Fe3InCd2 (P4/mmm)

This crystal was built from Fe3GaAl2 (P4/mmm) by replacing Al by Cd, then replacing Ga by In.

Method
Structure relaxed by PBEsol in the program VASP. Also run on that structure: the hybrid HSE06 (our DFT code).

Computing times, on virtual CPUs of a shared AMD EPYC server
Method | k-points | One run
PBEsol (VASP) | 13×13×3 | not given
TASK (VASP) | 13×13×3 | not given
r2SCAN (our DFT code) | 13×13×3 | 46 s on 1 CPU
HSE06 (our DFT code) | 11×11×3 | 2.5 min on 8 CPUs
PBEsol+DMFT (w2dynamics) | 14×14×4 | not given
One run is the wall time to compute the 6-atom cell from scratch, at fixed geometry with those k-points, plus any analysis of its bands, orbitals and charges, which differs between methods. DMFT's k-points and times are for primitive cells, which can have fewer atoms, and one run covers its bands and all the iterations of its loop.

A machine-learned potential finds that this structure, once disturbed, distorts and gains at least 5 meV per atom. The anisotropy is the energy with the spins across an axis, as a mean over such directions, less that with them along it. Here that axis is the crystal's main axis of symmetry. It is the spin-orbit part alone, with no dipolar or shape energy, for a perfectly ordered crystal at 0 K, from the magnetic force theorem on a finer k-mesh than the one listed (in the first method, 23×23×6). In tests on 17 metals, PBEsol gave the measured sign for 16, but came within a factor of two for only 10. HSE06 tends to make a metal's bands too wide and its moments too large, so a GGA is often nearer to measurement. Bulk Fe3InCd2 was computed with parallel spins. At its relaxed geometry under PBEsol, the lower of two antiparallel starts ends within 15 meV per magnetic atom, so the true order is left open.

Structure
data_Fe3InCd2
_symmetry_space_group_name_H-M 'P4/mmm'
_symmetry_Int_Tables_number 123
_cell_length_a 2.798
_cell_length_b 2.798
_cell_length_c 11.864
_cell_angle_alpha 90
_cell_angle_beta 90
_cell_angle_gamma 90
loop_
_atom_site_label
_atom_site_fract_x
_atom_site_fract_y
_atom_site_fract_z
Cd1 0.5 0.5 0.1669
Fe1 0 0 0
Fe2 0 0 0.3343
In1 0.5 0.5 0.5

Properties
Property | Method and value
Formation energy (eV/atom) | PBEsol gives 0.345
Spin moment per atom (μB) | PBEsol gives 1.23, HSE06 gives 1.40
Volume per atom (Å³) | PBEsol gives 15.48
Magnetocrystalline anisotropy (positive for an easy axis), in meV/atom | PBEsol gives −0.177

It has no band gap in PBEsol, and the states at the Fermi level are mainly Fe d. It has none in HSE06 either. In our DFT code, PBEsol gives a magnetocrystalline anisotropy (positive for an easy axis) of −0.204 meV/atom. LDA in our DFT code disagrees on the magnetocrystalline anisotropy (positive for an easy axis), giving −0.049 meV/atom. Dynamical mean-field theory (PBEsol+DMFT in w2dynamics; U = 6.6 eV and J = 0.82 eV on Fe d) describes the paramagnet at 600 K. Such results depend on U and J. The paramagnet is a bad metal, in which d electrons of Fe scatter too strongly to form quasiparticles, so it has no mass enhancement. It has unscreened d moments of up to 2.3 μB.

Stability
At 0 K, PBEsol in our DFT code finds no imaginary vibration at the zone centre, though the machine-learned potential SevenNet-l3i5 finds it unstable, with imaginary vibration in a supercell of 24 atoms (down to 86i cm⁻¹). In PBEsol it is unstable against its elements.